Magnetic moments of Sr2VAlO5 (Ima2)

The starting structure is that of Ca2MnGaO5 (Cc), with Mn replaced by V, Ga replaced by Al, and Ca replaced by Sr.

Method
VASP relaxed the atoms and the lattice in PBE+U, with PBE PAW potentials (O, Al, V_pv, Sr_sv), a 520 eV cutoff, Gaussian smearing of 0.05 eV, U = 3.25 eV on V d and 4×4×4 k-points along the computed cell's own vectors. r2SCAN was run once at that geometry, with no U, from the same starting spins. The spins are collinear and spin–orbit coupling is left out, so no moment has an orbital part. An atom's moment is the part within a sphere round it, so the atoms' moments needn't add up to the cell's. In a test, such moments on V to Ni lay typically 0.2 to 0.4 μB from measured ordered moments. In a test, a search of spin orders like the one below ended with antiparallel spins for three in four known antiferromagnets, and with parallel ones for seven in eight ferromagnets.

Computing times, on virtual CPUs of a shared server
Method | k-points | Work | Runs | Total CPU time
PBE+U (VASP) | 4×4×4 | 1 cell of 18 atoms, relaxed | 6 | 2 h
r2SCAN (VASP) | 4×4×4 | 1 cell of 18 atoms, fixed geometry | 1 | 73 min
A total includes any relaxation, mostly from another method's geometry, and further runs for band edges, spin states, other properties or references, whose cells and meshes can differ.

The PBE+U formation energy is against the pure elements, each relaxed by the same method but with no U on V. It includes the fitted corrections of Wang et al. (2021) that the Materials Project uses: −0.687 eV for each O and −1.700 eV for each V. In a test on known compounds, such values lay typically 0.05 eV per atom from measured enthalpies, and over 0.18 in one case of ten. It doesn't show whether the crystal is stable against other compounds.

Structure
The crystal is orthorhombic (Ima2). Its 18-atom cell in POSCAR format:
Sr2VAlO5
1.0
8.048 -2.905 -0.0665
8.048 2.905 -0.0665
-1.8841 0 5.2416
O Al V Sr
10 2 2 4
Direct
0.0733 0.9267 0.4242
0.9267 0.0733 0.9242
0.2079 0.5858 0.6695
0.7922 0.4142 0.3759
0.5858 0.2079 0.1695
0.4142 0.7922 0.8759
0.2418 0.2377 0.747
0.7582 0.7623 0.7675
0.7623 0.7582 0.2675
0.2377 0.2418 0.247
0.1741 0.8259 0.7301
0.8259 0.1741 0.2301
0.5 0 0.01
0 0.5 0.51
0.4076 0.8652 0.3913
0.5924 0.1348 0.6185
0.8652 0.4076 0.8913
0.1348 0.5924 0.1185

Spin moments in μB, in the same order of atoms:
PBE+U: 0.00 0.00 0.00 0.00 0.00 0.00 0.00 0.00 0.00 0.00 0.00 0.00 1.85 −1.85 0.00 0.00 0.00 0.00
r2SCAN: 0.00 0.00 0.00 0.00 0.00 0.00 0.00 0.00 0.00 0.00 0.00 0.00 1.77 −1.77 0.00 0.00 0.00 0.00

Results
Net spin moment of the 18-atom cell: PBE+U gives 0.00 μB, r2SCAN gives 0.00 μB
Formation energy: PBE+U gives −3.137 eV/atom
Volume: PBE+U gives 13.58 Å³ per atom

In PBE+U the state given has antiparallel spins that cancel, and a gap at the computed k-points. Its spins started with sizes of 3 μB on V. The crystal was first relaxed from a start with parallel spins, and one other pattern of signs was then tried at that geometry. That lay 9 meV per atom of V below the first state, so it was relaxed in its turn and is the one given. The first had parallel spins, with a net moment of 4.00 μB for this cell. So small a difference leaves the true order open. The relaxation kept the symmetry of the atoms and their starting spins. Any distortions of under 0.02 Å were then averaged out. The crystal started in the space group Cc and ended in Ima2. That change may belong to this one state at 0 K, and need not be seen in a sample.